Relaxed structures: RbFe2Bi2

Films of RbFe2Bi2 with (101) faces were cut to different thicknesses. Each has the bulk's composition, and bare surfaces. Indices refer to the conventional cell of the ordered crystal (I4/mmm). The in-plane lattice was held at the bulk's, and all atoms relaxed.

The (101) surface of RbFe2Bi2 (I4/mmm), 3.5 Å film, spin-polarized, relaxed in PBEsol:
5
Lattice="3.5554 0 0 -1.7777 9.7999 0 0 0 15.4892" pbc="T T F"
Bi 1.778 2.376 6.507
Fe 0 4.33 7.031
Rb 1.778 9.155 7.745
Fe 1.778 4.18 8.458
Bi 0 6.134 8.982

The (101) surface of RbFe2Bi2 (I4/mmm), 7.0 Å film, spin-polarized, relaxed in PBEsol:
10
Lattice="3.5554 0 0 -1.7777 9.7999 0 0 0 18.9863" pbc="T T F"
Bi 1.778 2.467 6.51
Fe 0 4.309 7.26
Rb 1.778 9.066 7.34
Fe 1.778 4.147 8.713
Bi 0 6.241 9.177
Bi 1.778 1.624 9.809
Fe 0 3.718 10.274
Rb 1.778 8.599 11.647
Fe 1.778 3.556 11.726
Bi 0 5.398 12.477

The (101) surface of RbFe2Bi2 (I4/mmm), 10.5 Å film, spin-polarized, relaxed in PBEsol:
15
Lattice="3.5554 0 0 -1.7777 9.7999 0 0 0 22.4833" pbc="T T F"
Bi 1.778 2.388 6.618
Rb 1.778 9.011 7.214
Fe 0 4.224 7.3
Fe 1.778 4.127 8.811
Bi 0 6.192 9.052
Bi 1.778 1.701 9.911
Fe 0 3.753 10.426
Rb 1.778 8.51 11.242
Fe 1.778 3.467 12.058
Bi 0 5.519 12.572
Bi 1.778 1.028 13.432
Fe 0 3.093 13.672
Fe 1.778 2.997 15.183
Rb 1.778 8.009 15.269
Bi 0 4.833 15.865
